Relaxed structures: Ti2RuZn

In Ti2RuZn, one Zn atom in 8 was replaced by Al, Ni or Ga. All runs used one cell of 32 atoms, in which the atoms and the lattice relaxed.

Ti2RuZn (P4/mmm), relaxed in HSEsol:
{"group": "P4/mmm", "cell": {"a": 3.052, "c": 6.182}, "sites": [["Ru", "1c", 0.5, 0.5, 0], ["Ti", "2g", 0, 0, 0.2414], ["Zn", "1d", 0.5, 0.5, 0.5]]}

Ti2RuZn (P4/mmm), relaxed in HSE06:
{"group": "P4/mmm", "cell": {"a": 3.075, "c": 6.249}, "sites": [["Ru", "1c", 0.5, 0.5, 0], ["Ti", "2g", 0, 0, 0.2406], ["Zn", "1d", 0.5, 0.5, 0.5]]}

Al substituting for Zn in Ti2RuZn (P4/mmm), 1 in 8, relaxed in r2SCAN:
{"group": "I4/mmm", "cell": {"a": 8.736, "c": 12.47}, "sites": [["Al", "2a", 0, 0, 0], ["Ru", "4d", 0, 0.5, 0.25], ["Ru", "4e", 0, 0, 0.248], ["Ru", "8f", 0.25, 0.25, 0.25], ["Ti", "16n", 0, 0.2491, 0.3713], ["Ti", "16n", 0, 0.2527, 0.1304], ["Zn", "2b", 0, 0, 0.5], ["Zn", "4c", 0, 0.5, 0], ["Zn", "8h", 0.2492, 0.2492, 0]]}

Al substituting for Zn in Ti2RuZn (P4/mmm), 1 in 8, relaxed in PBEsol:
{"group": "I4/mmm", "cell": {"a": 8.673, "c": 12.412}, "sites": [["Al", "2a", 0, 0, 0], ["Ru", "4d", 0, 0.5, 0.25], ["Ru", "4e", 0, 0, 0.2483], ["Ru", "8f", 0.25, 0.25, 0.25], ["Ti", "16n", 0, 0.2491, 0.3711], ["Ti", "16n", 0, 0.2527, 0.1308], ["Zn", "2b", 0, 0, 0.5], ["Zn", "4c", 0, 0.5, 0], ["Zn", "8h", 0.2492, 0.2492, 0]]}

Al substituting for Zn in Ti2RuZn (P4/mmm), 1 in 8, relaxed in HSEsol:
{"group": "I4/mmm", "cell": {"a": 8.644, "c": 12.361}, "sites": [["Al", "2a", 0, 0, 0], ["Ru", "4d", 0, 0.5, 0.25], ["Ru", "4e", 0, 0, 0.248], ["Ru", "8f", 0.25, 0.25, 0.25], ["Ti", "16n", 0, 0.2491, 0.371], ["Ti", "16n", 0, 0.2526, 0.1305], ["Zn", "2b", 0, 0, 0.5], ["Zn", "4c", 0, 0.5, 0], ["Zn", "8h", 0.2497, 0.2497, 0]]}

Al substituting for Zn in Ti2RuZn (P4/mmm), 1 in 8, relaxed in HSE06:
{"group": "I4/mmm", "cell": {"a": 8.708, "c": 12.489}, "sites": [["Al", "2a", 0, 0, 0], ["Ru", "4d", 0, 0.5, 0.25], ["Ru", "4e", 0, 0, 0.2479], ["Ru", "8f", 0.25, 0.25, 0.25], ["Ti", "16n", 0, 0.2492, 0.3705], ["Ti", "16n", 0, 0.2524, 0.1306], ["Zn", "2b", 0, 0, 0.5], ["Zn", "4c", 0, 0.5, 0], ["Zn", "8h", 0.25, 0.25, 0]]}

Ni substituting for Zn in Ti2RuZn (P4/mmm), 1 in 8, relaxed in r2SCAN:
{"group": "I4/mmm", "cell": {"a": 8.727, "c": 12.359}, "sites": [["Ni", "2a", 0, 0, 0], ["Ru", "4d", 0, 0.5, 0.25], ["Ru", "4e", 0, 0, 0.2489], ["Ru", "8f", 0.25, 0.25, 0.25], ["Ti", "16n", 0, 0.2473, 0.1267], ["Ti", "16n", 0, 0.2509, 0.3705], ["Zn", "2b", 0, 0, 0.5], ["Zn", "4c", 0, 0.5, 0], ["Zn", "8h", 0.2483, 0.2483, 0.5]]}

Ni substituting for Zn in Ti2RuZn (P4/mmm), 1 in 8, relaxed in PBEsol:
{"group": "I4/mmm", "cell": {"a": 8.669, "c": 12.278}, "sites": [["Ni", "2a", 0, 0, 0], ["Ru", "4d", 0, 0.5, 0.25], ["Ru", "4e", 0, 0, 0.249], ["Ru", "8f", 0.25, 0.25, 0.25], ["Ti", "16n", 0, 0.247, 0.1267], ["Ti", "16n", 0, 0.2511, 0.3703], ["Zn", "2b", 0, 0, 0.5], ["Zn", "4c", 0, 0.5, 0], ["Zn", "8h", 0.2481, 0.2481, 0.5]]}

Ni substituting for Zn in Ti2RuZn (P4/mmm), 1 in 8, relaxed in HSEsol:
{"group": "I4/mmm", "cell": {"a": 8.636, "c": 12.249}, "sites": [["Ni", "2a", 0, 0, 0], ["Ru", "4d", 0, 0.5, 0.25], ["Ru", "4e", 0, 0, 0.2479], ["Ru", "8f", 0.25, 0.25, 0.25], ["Ti", "16n", 0, 0.2472, 0.1261], ["Ti", "16n", 0, 0.2508, 0.3702], ["Zn", "2b", 0, 0, 0.5], ["Zn", "4c", 0, 0.5, 0], ["Zn", "8h", 0.2486, 0.2486, 0.5]]}

Ni substituting for Zn in Ti2RuZn (P4/mmm), 1 in 8, relaxed in HSE06:
{"group": "I4/mmm", "cell": {"a": 8.703, "c": 12.369}, "sites": [["Ni", "2a", 0, 0, 0], ["Ru", "4d", 0, 0.5, 0.25], ["Ru", "4e", 0, 0, 0.2476], ["Ru", "8f", 0.25, 0.25, 0.25], ["Ti", "16n", 0, 0.2474, 0.1262], ["Ti", "16n", 0, 0.2508, 0.3698], ["Zn", "2b", 0, 0, 0.5], ["Zn", "4c", 0, 0.5, 0], ["Zn", "8h", 0.2486, 0.2486, 0.5]]}

Ga substituting for Zn in Ti2RuZn (P4/mmm), 1 in 8, relaxed in r2SCAN:
{"group": "I4/mmm", "cell": {"a": 8.73, "c": 12.463}, "sites": [["Ga", "2a", 0, 0, 0], ["Ru", "4d", 0, 0.5, 0.25], ["Ru", "4e", 0, 0, 0.249], ["Ru", "8f", 0.25, 0.25, 0.25], ["Ti", "16n", 0, 0.2498, 0.3705], ["Ti", "16n", 0, 0.2511, 0.1292], ["Zn", "2b", 0, 0, 0.5], ["Zn", "4c", 0, 0.5, 0], ["Zn", "8h", 0.2476, 0.2476, 0.5]]}

Ga substituting for Zn in Ti2RuZn (P4/mmm), 1 in 8, relaxed in PBEsol:
{"group": "I4/mmm", "cell": {"a": 8.667, "c": 12.403}, "sites": [["Ga", "2a", 0, 0, 0], ["Ru", "4d", 0, 0.5, 0.25], ["Ru", "4e", 0, 0, 0.249], ["Ru", "8f", 0.25, 0.25, 0.25], ["Ti", "16n", 0, 0.2498, 0.3702], ["Ti", "16n", 0, 0.251, 0.1294], ["Zn", "2b", 0, 0, 0.5], ["Zn", "4c", 0, 0.5, 0], ["Zn", "8h", 0.2477, 0.2477, 0.5]]}

Ga substituting for Zn in Ti2RuZn (P4/mmm), 1 in 8, relaxed in HSEsol:
{"group": "I4/mmm", "cell": {"a": 8.638, "c": 12.352}, "sites": [["Ga", "2a", 0, 0, 0], ["Ru", "4d", 0, 0.5, 0.25], ["Ru", "4e", 0, 0, 0.2488], ["Ru", "8f", 0.25, 0.25, 0.25], ["Ti", "16n", 0, 0.2498, 0.3702], ["Ti", "16n", 0, 0.2511, 0.1293], ["Zn", "2b", 0, 0, 0.5], ["Zn", "4c", 0, 0.5, 0], ["Zn", "8h", 0.2476, 0.2476, 0.5]]}

Ga substituting for Zn in Ti2RuZn (P4/mmm), 1 in 8, relaxed in HSE06:
{"group": "I4/mmm", "cell": {"a": 8.703, "c": 12.486}, "sites": [["Ga", "2a", 0, 0, 0], ["Ru", "4d", 0, 0.5, 0.25], ["Ru", "4e", 0, 0, 0.2487], ["Ru", "8f", 0.25, 0.25, 0.25], ["Ti", "16n", 0, 0.2498, 0.3698], ["Ti", "16n", 0, 0.2511, 0.1297], ["Zn", "2b", 0, 0, 0.5], ["Zn", "4c", 0, 0.5, 0], ["Zn", "8h", 0.2475, 0.2475, 0.5]]}
